Relaxed structures: HfSiO4

A uniaxial stress strained HfSiO4 along [111]. Positive strain is tensile. Indices refer to the conventional cell of the ordered crystal (F-43m). The atoms and the rest of the lattice relaxed, so that the only stress is the imposed one.

HfSiO4 (F-43m), -1.2% uniaxial strain along [111], relaxed in PBEsol (VASP):
{"group": "R3m", "cell": {"a": 5.825, "c": 14.033}, "sites": [["Hf", "3a", 0, 0, 0.0014], ["O", "3a", 0, 0, 0.865], ["O", "9b", 0.0286, 0.5143, 0.3781], ["Si", "3a", 0, 0, 0.7493]]}

HfSiO4 (F-43m), -2.4% uniaxial strain along [111], relaxed in PBEsol (VASP):
{"group": "R3m", "cell": {"a": 5.85, "c": 13.862}, "sites": [["Hf", "3a", 0, 0, 0.5029], ["O", "3a", 0, 0, 0.3655], ["O", "9b", 0.0293, 0.5147, 0.8777], ["Si", "3a", 0, 0, 0.2485]]}

HfSiO4 (F-43m), -3.6% uniaxial strain along [111], relaxed in PBEsol (VASP):
{"group": "R3m", "cell": {"a": 5.875, "c": 13.692}, "sites": [["Hf", "3a", 0, 0, 0.5045], ["O", "3a", 0, 0, 0.366], ["O", "9b", 0.0301, 0.515, 0.8772], ["Si", "3a", 0, 0, 0.2477]]}

HfSiO4 (F-43m), -3.6% uniaxial strain along [111], other dimensions held, relaxed in PBEsol (VASP):
{"group": "R3m", "cell": {"a": 5.798, "c": 13.692}, "sites": [["Hf", "3a", 0, 0, 0.4965], ["O", "3a", 0, 0, 0.6343], ["O", "9b", 0.1815, 0.3629, 0.4559], ["Si", "3a", 0, 0, 0.7516]]}
